Crystal record: LiHgP (F-43m)

The starting structure is that of LiZnN (F-43m), with Zn replaced by Hg and N replaced by P.

The geometry is from PBE (Quantum ESPRESSO, 40 Ry cutoff) under symmetry constraints. Values from the machine-learned potential PET-MAD-S 1.6+D3(BJ), r2SCAN+D3(BJ) (VASP) and LDA (GPAW) follow a separate relaxation.

Computing times, on virtual CPUs of a shared server
Method | k-points | One run
PBE (Quantum ESPRESSO) | 8×8×8 | 56 s on 1 CPU
LDA (GPAW) | 8×8×8 | not given
r2SCAN+D3(BJ) (VASP) | 8×8×8 | not given
HSE06 (VASP) | 5×5×5 | not given
PET-MAD-S 1.6+D3(BJ) | n/a | under 1 s on 1 CPU
One run is the wall time to compute the 3-atom cell from scratch, at fixed geometry with those k-points, plus any analysis of its bands, orbitals and charges, which differs between methods.

The formation energy's elemental references include orthorhombic P. A review of the runs doubts the highest phonon at Γ from PBE (Quantum ESPRESSO), LDA (GPAW) and r2SCAN+D3(BJ) (VASP), as the k-mesh, or the interpolation on it, may be too coarse.

Formation energy (eV/atom): PBE gives −0.292, PET-MAD-S 1.6+D3(BJ) gives −0.354, r2SCAN+D3(BJ) gives −0.360, LDA gives −0.374
Volume per atom (Å³): PBE gives 19.48, PET-MAD-S 1.6+D3(BJ) gives 18.54, r2SCAN+D3(BJ) gives 18.61, LDA gives 18.09
Bulk modulus (GPa): PBE gives 52, PET-MAD-S 1.6+D3(BJ) gives 60, r2SCAN+D3(BJ) gives 62, LDA gives 66
Highest TO phonon at Γ (cm⁻¹): PBE gives 236, PET-MAD-S 1.6+D3(BJ) gives 267, LDA gives 270

It has no band gap in PBE.

At 0 K, PBE finds no imaginary vibration at the zone centre.

{"space_group": "F-43m (No. 216)", "abc_angstrom": [6.16, 6.16, 6.16], "angles": [90, 90, 90], "sites": [["Li", "4c", 0.25, 0.25, 0.25], ["P", "4a", 0, 0, 0], ["Hg", "4d", 0.25, 0.25, 0.75]]}